AgGa2Al3 (C2/m)

The starting structure is a calculated one from the Alexandria database (agm003414742).

Structure relaxed by r2SCAN in the program VASP. Relaxed separately: PBEsol (GPAW) and the machine-learned potential PET-OMAD-S.

Computing times, on virtual CPUs of a shared Intel Xeon server
Method | k-points | One run
r2SCAN (VASP) | 8×8×4 | not given
r2SCAN (GPAW) | 8×8×4 | 3.7 min on 8 CPUs
PBEsol (GPAW) | 8×8×4 | 2.6 min on 6 CPUs
mBEEF (VASP) | 8×8×4 | not given
HSE06 (VASP) | 8×8×4 | not given
PET-OMAD-S | n/a | under 1 s on 1 CPU
One run is the wall time to compute the 12-atom cell from scratch, at fixed geometry with those k-points, plus any analysis of its bands, orbitals and charges, which differs between methods. HSE06 (VASP) takes its exact exchange from every second k-point along each axis.

The density of states is a broadened average over interpolated bands, and can be 20% or more from the value at the Fermi level itself.

{"space_group": "C2/m (No. 12)", "abc_angstrom": [4.951, 8.586, 9.411], "angles": [90, 99.2, 90], "sites": [["Al", "4i", 0.7464, 0, 0.2472], ["Al", "8j", 0.2462, 0.1668, 0.2477], ["Ga", "2a", 0, 0, 0], ["Ga", "2d", 0, 0.5, 0.5], ["Ga", "4h", 0, 0.1668, 0.5], ["Ag", "4g", 0, 0.3334, 0]]}

At 0 K, PET-OMAD-S finds no imaginary vibration in a supercell of 48 atoms. In r2SCAN it is unstable against its elements.

Property | r2SCAN | PBEsol | PET-OMAD-S
Formation energy (eV/atom) | 0.064 | −0.006 | −0.001
Volume per atom (Å³) | 16.45 | 16.61 | 16.51
Bulk modulus (GPa) | n/a | n/a | 75
Density of states within 0.4 eV of E_F (states/eV per atom) | 0.36 | 0.38 | n/a

It has no band gap in r2SCAN. It has none in HSE06 either. With 10×10×5 k-points in place of 8×8×4, r2SCAN gives a density of states within 0.4 eV of E_F of 0.32 states/eV per atom.